Relaxed structures: RbCuAlF6

In RbCuAlF6, every Al atom was replaced by Sc, Ga or In. Each began in the structure of RbCuAlF6, and the atoms and the lattice relaxed within its symmetry.

RbCuAlF6 (P312), spin-polarized, unstable to distortion according to a learned potential, relaxed in PBEsol (GPAW):
{"group": "P312", "cell": {"a": 5.182, "c": 6.016}, "sites": [["Al", "1b", 0, 0, 0.5], ["Cu", "1f", "2/3", "1/3", 0.5], ["F", "6l", 0.3042, 0.0315, 0.6748], ["Rb", "1c", "1/3", "2/3", 0]]}

RbCuAlF6 (P312), spin-polarized, unstable to distortion according to a learned potential, relaxed in MS-B86bl (VASP):
{"group": "P312", "cell": {"a": 5.258, "c": 6.238}, "sites": [["Al", "1b", 0, 0, 0.5], ["Cu", "1f", "2/3", "1/3", 0.5], ["F", "6l", 0.3024, 0.0336, 0.6685], ["Rb", "1c", "1/3", "2/3", 0]]}

RbCuScF6 (P312), spin-polarized, unstable to distortion according to a learned potential, relaxed in PBEsol (GPAW) (doubtful: two programs disagree under PBEsol):
{"group": "P312", "cell": {"a": 5.423, "c": 6.024}, "sites": [["Cu", "1f", "2/3", "1/3", 0.5], ["F", "6l", 0.331, 0.0481, 0.6864], ["Rb", "1c", "1/3", "2/3", 0], ["Sc", "1b", 0, 0, 0.5]]}

RbCuScF6 (P312), spin-polarized, unstable to distortion according to a learned potential, relaxed in MS-B86bl (VASP):
{"group": "P312", "cell": {"a": 5.547, "c": 6.251}, "sites": [["Cu", "1f", "2/3", "1/3", 0.5], ["F", "6l", 0.3318, 0.0517, 0.6807], ["Rb", "1c", "1/3", "2/3", 0], ["Sc", "1b", 0, 0, 0.5]]}

RbCuGaF6 (P312), spin-polarized, unstable to distortion according to a learned potential, relaxed in r2SCAN (VASP) (doubtful: two programs disagree under PBEsol):
{"group": "P312", "cell": {"a": 5.255, "c": 6.061}, "sites": [["Cu", "1f", "2/3", "1/3", 0.5], ["F", "6l", 0.3165, 0.0378, 0.6782], ["Ga", "1b", 0, 0, 0.5], ["Rb", "1c", "1/3", "2/3", 0]]}

RbCuGaF6 (P312), spin-polarized, unstable to distortion according to a learned potential, relaxed in PBEsol (GPAW) (doubtful: two programs disagree under PBEsol):
{"group": "P312", "cell": {"a": 5.289, "c": 6.048}, "sites": [["Cu", "1f", "2/3", "1/3", 0.5], ["F", "6l", 0.3188, 0.0398, 0.6813], ["Ga", "1b", 0, 0, 0.5], ["Rb", "1c", "1/3", "2/3", 0]]}

RbCuGaF6 (P312), spin-polarized, unstable to distortion according to a learned potential, relaxed in MS-B86bl (VASP):
{"group": "P312", "cell": {"a": 5.358, "c": 6.263}, "sites": [["Cu", "1f", "2/3", "1/3", 0.5], ["F", "6l", 0.3153, 0.0415, 0.6744], ["Ga", "1b", 0, 0, 0.5], ["Rb", "1c", "1/3", "2/3", 0]]}

RbCuInF6 (P312), spin-polarized, unstable to distortion according to a learned potential, relaxed in MS-B86bl (VASP):
{"group": "P312", "cell": {"a": 5.608, "c": 6.271}, "sites": [["Cu", "1f", "2/3", "1/3", 0.5], ["F", "6l", 0.3398, 0.0529, 0.6828], ["In", "1b", 0, 0, 0.5], ["Rb", "1c", "1/3", "2/3", 0]]}

RbCuScF6 (P312), held on the lattice of RbCuAlF6, spin-polarized, relaxed in r2SCAN (VASP):
{"group": "P312", "cell": {"a": 5.151, "c": 6.045}, "sites": [["Cu", "1f", "2/3", "1/3", 0.5], ["F", "6l", 0.3357, 0.0377, 0.6907], ["Rb", "1c", "1/3", "2/3", 0], ["Sc", "1b", 0, 0, 0.5]]}

RbCuScF6 (P312), held on the lattice of RbCuAlF6, spin-polarized, relaxed in PBEsol (GPAW):
{"group": "P312", "cell": {"a": 5.182, "c": 6.016}, "sites": [["Cu", "1f", "2/3", "1/3", 0.5], ["F", "6l", 0.3328, 0.0389, 0.6917], ["Rb", "1c", "1/3", "2/3", 0], ["Sc", "1b", 0, 0, 0.5]]}

RbCuScF6 (P312), held on the lattice of RbCuAlF6, spin-polarized, relaxed in MS-B86bl (VASP):
{"group": "P312", "cell": {"a": 5.258, "c": 6.239}, "sites": [["Cu", "1f", "2/3", "1/3", 0.5], ["F", "6l", 0.3343, 0.0404, 0.6862], ["Rb", "1c", "1/3", "2/3", 0], ["Sc", "1b", 0, 0, 0.5]]}
